Relaxed structures: Ni8P

In Ni8P, one Ni atom in 24 (next to 11 Ni and 1 P) was replaced by Co or Pt. All runs used one cell of 27 atoms, in which the atoms and the lattice relaxed.

Ni8P (I4/mmm), spin-polarized, relaxed in r2SCAN:
{"group": "I4/mmm", "cell": {"a": 7.317, "c": 3.501}, "sites": [["Ni", "8h", 0.1637, 0.1637, 0.5], ["Ni", "8i", 0, 0.3309, 0], ["P", "2a", 0, 0, 0]]}

Co substituting for Ni (next to 11 Ni and 1 P) in Ni8P (I4/mmm), 1 in 24, spin-polarized, relaxed in r2SCAN:
{"group": "Imm2", "cell": {"a": 7.325, "b": 10.502, "c": 7.321}, "sites": [["Co", "2a", 0, 0, 0.6622], ["Ni", "2a", 0, 0, 0.3308], ["Ni", "4c", 0.1638, 0.5, 0.8364], ["Ni", "4c", 0.1648, 0.5, 0.1639], ["Ni", "4c", 0.1685, 0.5, 0.5018], ["Ni", "4d", 0, 0.333, 0.6712], ["Ni", "4d", 0, 0.3343, 0.3322], ["Ni", "8e", 0.1635, 0.1642, 0.8351], ["Ni", "8e", 0.164, 0.1679, 0.1631], ["Ni", "8e", 0.1686, 0.1671, 0.4996], ["P", "2a", 0, 0, 0.0038], ["P", "4d", 0, 0.3333, 0.0004]]}

Co substituting for Ni (next to 11 Ni and 1 P) in Ni8P (I4/mmm), 1 in 24, spin-polarized, relaxed in PBEsol:
{"group": "Imm2", "cell": {"a": 7.291, "b": 10.444, "c": 7.288}, "sites": [["Co", "2a", 0, 0, 0.6664], ["Ni", "2a", 0, 0, 0.3316], ["Ni", "4c", 0.164, 0.5, 0.8365], ["Ni", "4c", 0.1647, 0.5, 0.1645], ["Ni", "4c", 0.1692, 0.5, 0.5011], ["Ni", "4d", 0, 0.3335, 0.6706], ["Ni", "4d", 0, 0.3337, 0.331], ["Ni", "8e", 0.1639, 0.1653, 0.8351], ["Ni", "8e", 0.1639, 0.1671, 0.1635], ["Ni", "8e", 0.1688, 0.1668, 0.5001], ["P", "2a", 0, 0, 0.0007], ["P", "4d", 0, 0.3334, 0.9995]]}

Pt substituting for Ni (next to 11 Ni and 1 P) in Ni8P (I4/mmm), 1 in 24, spin-polarized, relaxed in r2SCAN:
{"group": "Imm2", "cell": {"a": 7.355, "b": 10.633, "c": 7.351}, "sites": [["Ni", "2a", 0, 0, 0.6617], ["Ni", "4c", 0.1596, 0.5, 0.8376], ["Ni", "4c", 0.1623, 0.5, 0.1659], ["Ni", "4c", 0.1713, 0.5, 0.5066], ["Ni", "4d", 0, 0.3305, 0.6745], ["Ni", "4d", 0, 0.3373, 0.3392], ["Ni", "8e", 0.1633, 0.1626, 0.8376], ["Ni", "8e", 0.1666, 0.1779, 0.1626], ["Ni", "8e", 0.1711, 0.1672, 0.4989], ["P", "2a", 0, 0, 0.9775], ["P", "4d", 0, 0.3351, 0.0021], ["Pt", "2a", 0, 0, 0.3126]]}

Pt substituting for Ni (next to 11 Ni and 1 P) in Ni8P (I4/mmm), 1 in 24, spin-polarized, relaxed in PBEsol:
{"group": "Imm2", "cell": {"a": 7.318, "b": 10.577, "c": 7.318}, "sites": [["Ni", "2a", 0, 0, 0.3391], ["Ni", "4c", 0.1601, 0.5, 0.1629], ["Ni", "4c", 0.1627, 0.5, 0.8342], ["Ni", "4c", 0.1723, 0.5, 0.4926], ["Ni", "4d", 0, 0.3304, 0.3242], ["Ni", "4d", 0, 0.3377, 0.6603], ["Ni", "8e", 0.1635, 0.1622, 0.1628], ["Ni", "8e", 0.1665, 0.1783, 0.8371], ["Ni", "8e", 0.171, 0.167, 0.5017], ["P", "2a", 0, 0, 0.0233], ["P", "4d", 0, 0.3354, 0.9971], ["Pt", "2a", 0, 0, 0.6885]]}
